Trigonal Zr2NbMo3N6 from first principles

The starting structure is that of MoN (P6_3/mmc), with 1/3 of the Mo replaced by Zr and 1/6 of the Mo replaced by Nb in one ordered arrangement.

r2SCAN: meta-GGA DFT (VASP), gave the structure
MACE-MPA-0: machine-learned potential, relaxed for itself
HSE06: hybrid DFT (VASP), at the r2SCAN geometry

Computing times, on virtual CPUs of a shared Intel Xeon server
Method | k-points | One run
r2SCAN (VASP) | 7×7×6 | not given
MS2 (VASP) | 7×7×6 | not given
HSE06 (VASP) | 6×6×6 | not given
MACE-MPA-0 | n/a | under 1 s on 1 CPU
PBEsol+DMFT (w2dynamics) | 8×8×6 | 24 min on 16 CPUs
One run is the wall time to compute the 12-atom cell from scratch, at fixed geometry with those k-points, plus any analysis of its bands, orbitals and charges, which differs between methods. HSE06 (VASP) takes its exact exchange from every second k-point along each axis. DMFT's k-points and times are for primitive cells, which can have fewer atoms, and one run covers its bands and all the iterations of its loop.

HSE06 tends to make a metal's bands too wide and its moments too large, so a GGA is often nearer to measurement. The density of states is a broadened average over interpolated bands, and can be 20% or more from the value at the Fermi level itself. The k-mesh alone can make changes of about 3% in the density of states, so its trend here is hardly resolved.

Property | Method and value
Formation energy (eV/atom) | r2SCAN gives −0.981, MACE-MPA-0 gives −0.770
Bulk modulus (GPa) | MACE-MPA-0 gives 355
Density of states within 0.4 eV of E_F (states/eV per atom) | r2SCAN gives 0.38, HSE06 gives 0.28

At 0 K, MACE-MPA-0 finds no imaginary vibration in a supercell of 48 atoms.

The crystal is trigonal (P312). Its primitive cell in POSCAR format:
Zr2NbMo3N6
1.0
5.098 0 0
-2.549 4.415 0
0 0 5.7972
N Zr Nb Mo
6 2 1 3
Direct
0.3421 0.0002 0.2507
0.3421 0.3419 0.7493
0.658 0.6579 0.2507
0.658 0.0002 0.7493
0.9998 0.3419 0.2507
0.9998 0.6579 0.7493
0 0 0
0 0 0.5
0.6667 0.3333 0
0.3333 0.6667 0
0.3333 0.6667 0.5
0.6667 0.3333 0.5